V6CoNi6 (R-3m)

The starting structure is that of Nb6Ni7 (R-3m), with the Ni on one of its sites replaced by Co, and Nb replaced by V.

Method
VASP relaxed the atoms and the lattice in PBE, with PBE PAW potentials (V_pv, Co, Ni_pv), a 520 eV cutoff, Gaussian smearing of 0.1 eV and 7×7×7 k-points along the computed cell's own vectors. The spins are collinear and spin–orbit coupling is left out, so no moment has an orbital part. An atom's moment is the part within a sphere round it, so the atoms' moments needn't add up to the cell's. In a test, such moments on V to Ni lay typically 0.2 to 0.4 μB from measured ordered moments. In a test, a search of spin orders like the one below ended with antiparallel spins for three in four known antiferromagnets, and with parallel ones for seven in eight ferromagnets.

Computing times, on virtual CPUs of a shared Intel Xeon server
Method | k-points | Work | Runs | Total CPU time
PBE (VASP) | 7×7×7 | 1 cell of 13 atoms, relaxed | 6 | 40 h
A total includes any relaxation, mostly from another method's geometry, and further runs for band edges, spin states, other properties or references, whose cells and meshes can differ.

The PBE formation energy is against the pure elements, each relaxed by the same method, and has no fitted corrections. In a test on known compounds, such values lay typically 0.05 eV per atom from measured enthalpies, and over 0.18 in one case of ten. It doesn't show whether the crystal is stable against other compounds.

Structure
The crystal is trigonal (R-3m). Its 13-atom cell in JSON:
{"lattice_angstrom": [[-4.6535, 0.0, 0.0], [2.3268, -4.0301, 0.0], [2.3268, 1.3434, 8.3064]], "species": ["V", "V", "V", "V", "V", "V", "Co", "Ni", "Ni", "Ni", "Ni", "Ni", "Ni"], "fractional": [[0.3312, 0.1656, 0.4968], [0.6688, 0.8344, 0.5032], [0.6982, 0.3491, 0.0473], [0.3018, 0.6509, 0.9527], [0.9101, 0.455, 0.3651], [0.0899, 0.545, 0.6349], [0.0, 0.0, 0.0], [0.6764, 0.089, 0.7654], [0.6764, 0.5873, 0.7654], [0.1781, 0.089, 0.7654], [0.3236, 0.911, 0.2346], [0.3236, 0.4127, 0.2346], [0.8219, 0.911, 0.2346]]}

Spin moments in μB, in the same order of atoms:
PBE: −0.11 −0.11 0.94 0.94 −0.03 −0.03 0.76 0.10 0.10 0.10 0.10 0.10 0.10

Results
Net spin moment of the 13-atom cell: PBE gives 3.08 μB
Formation energy: PBE gives −0.133 eV/atom
Volume: PBE gives 11.98 Å³ per atom

In PBE the state given has parallel spins, and no gap or one of under 0.1 eV. Its spins started with sizes of 2.5 μB on V, 2.5 μB on Co and 1.5 μB on Ni. The crystal was first relaxed from a start with parallel spins, and two other patterns of signs were then tried at that geometry. The first state is the one given. The nearest other had antiparallel spins that cancel, and lay 3 meV per atom of Co or V above it. So small a difference leaves the true order open. The relaxation kept the symmetry of the atoms and their starting spins. Any distortions of under 0.02 Å were then averaged out.